Magnetic moments of CaFe4Sb12 (Im-3)

The starting structure is Materials Project mp-13464.

VASP relaxed the atoms and the lattice in PBE, with PBE PAW potentials (Ca_pv, Fe_pv, Sb), a 520 eV cutoff, Gaussian smearing of 0.1 eV and 4×4×4 k-points along the computed cell's own vectors. The spins are collinear and spin–orbit coupling is left out, so no moment has an orbital part. An atom's moment is the part within a sphere round it, so the atoms' moments needn't add up to the cell's. In a test, such moments on V to Ni lay typically 0.2 to 0.4 μB from measured ordered moments. In a test, a search of spin orders like the one below ended with antiparallel spins for three in four known antiferromagnets, and with parallel ones for seven in eight ferromagnets.

Computing times, on virtual CPUs of a shared server
Method | k-points | Work | Runs | Total CPU time
PBE (VASP) | 4×4×4 | 1 cell of 17 atoms, relaxed | 4 | 5.8 h
A total includes any relaxation, mostly from another method's geometry, and further runs for band edges, spin states, other properties or references, whose cells and meshes can differ.

The PBE formation energy is against the pure elements, each relaxed by the same method, and has no fitted corrections. In a test on known compounds, such values lay typically 0.05 eV per atom from measured enthalpies, and over 0.18 in one case of ten. It doesn't show whether the crystal is stable against other compounds.

The crystal is cubic (Im-3). Its 17-atom cell in JSON:
{"lattice_angstrom": [[-4.5975, 4.5975, 4.5975], [4.5975, -4.5975, 4.5975], [4.5975, 4.5975, -4.5975]], "species": ["Ca", "Fe", "Fe", "Fe", "Fe", "Sb", "Sb", "Sb", "Sb", "Sb", "Sb", "Sb", "Sb", "Sb", "Sb", "Sb", "Sb"], "fractional": [[0.0, 0.0, 0.0], [0.5, 0.5, 0.5], [0.5, 0.0, 0.0], [0.0, 0.5, 0.0], [0.0, 0.0, 0.5], [0.1618, 0.496, 0.3342], [0.504, 0.6658, 0.8382], [0.3342, 0.8382, 0.1723], [0.8277, 0.6658, 0.1618], [0.6658, 0.8382, 0.504], [0.1723, 0.3342, 0.8382], [0.6658, 0.1618, 0.8277], [0.3342, 0.1618, 0.496], [0.496, 0.3342, 0.1618], [0.8382, 0.504, 0.6658], [0.8382, 0.1723, 0.3342], [0.1618, 0.8277, 0.6658]]}

Spin moments in μB, in the same order of atoms:
PBE: −0.05 0.61 0.61 0.61 0.61 −0.02 −0.02 −0.02 −0.02 −0.02 −0.02 −0.02 −0.02 −0.02 −0.02 −0.02 −0.02

Property | Method and value
Net spin moment of the 17-atom cell | PBE gives 1.97 μB
Formation energy | PBE gives −0.158 eV/atom
Volume | PBE gives 22.87 Å³ per atom

In PBE the state given has parallel spins, and no gap or one of under 0.1 eV. Its spins started with sizes of 3 μB on Fe. The crystal was first relaxed from a start with parallel spins, and two other patterns of signs were then tried at that geometry. The first state is the one given. The nearest other had antiparallel spins that cancel, and lay 17 meV per atom of Fe above it. An order that wasn't tried may lie lower. The relaxation kept the symmetry of the atoms and their starting spins. Any distortions of under 0.02 Å were then averaged out.

The measured lattice constant a is 9.156 Å (Matsuoka et al., 2004; the middle of 3 reports), while PBE gives 9.195 Å.